Crystal record: Yb4SeS3 (Pm-3m)

Yb4SeS3 was modelled from YbSe (Fm-3m) by replacing 75% of the Se by S in an ordered pattern.

The geometry is from r2SCAN (our DFT code, 500 eV cutoff) under symmetry constraints. Single-point runs followed with the hybrid HSEsol (our DFT code) and r2SCAN+rVV10 (VASP). Values from the machine-learned potential PET-OMat-S follow a separate relaxation.

Computing times, on virtual CPUs of a shared Intel Xeon (Granite Rapids) server
Method | k-points | One run
r2SCAN (our DFT code) | 6×6×6 | 1.7 min on 1 CPU
r2SCAN+rVV10 (VASP) | 6×6×6 | not given
HSEsol (our DFT code) | 4×4×4 | 71 s on 4 CPUs
PET-OMat-S | n/a | under 1 s on 1 CPU
One run is the wall time to compute the 8-atom cell from scratch, at fixed geometry with those k-points, plus any analysis of its bands, orbitals and charges, which differs between methods.

The formation energy's elemental references include the S8 molecule. r2SCAN+rVV10: The 4f electrons are frozen in the core as in Yb2+, so there are no 4f levels or moments.

The crystal is cubic (Pm-3m). Its primitive cell in fractional coordinates:
a, b, c = 5.629, 5.629, 5.629 Å; α, β, γ = 90°, 90°, 90°
S 0 0 0
S 0 0.5 0.5
S 0.5 0 0.5
Se 0.5 0.5 0
Yb 0.5 0.5 0.5
Yb 0.5 0 0
Yb 0 0.5 0
Yb 0 0 0.5

Property | Method and value
Band gap (eV) | r2SCAN gives 0.00, HSEsol gives 0.65, r2SCAN+rVV10 gives 2.36
Formation energy (eV/atom) | r2SCAN gives −2.411, PET-OMat-S gives −1.833
Volume per atom (Å³) | r2SCAN gives 22.30, PET-OMat-S gives 20.38
Bulk modulus (GPa) | r2SCAN gives 64, PET-OMat-S gives 86
Harmonic-mean electron mass (m_e) | r2SCAN+rVV10 gives 0.339
Harmonic-mean hole mass (m_e) | r2SCAN+rVV10 gives 0.40
Shear modulus (GPa) | r2SCAN gives 52, PET-OMat-S gives 34

It has no band gap in r2SCAN.

At 0 K, r2SCAN finds no imaginary vibration at the zone centre. Its r2SCAN energy of mixing from YbSe and YbS in the Fm-3m structure is +17 meV/atom.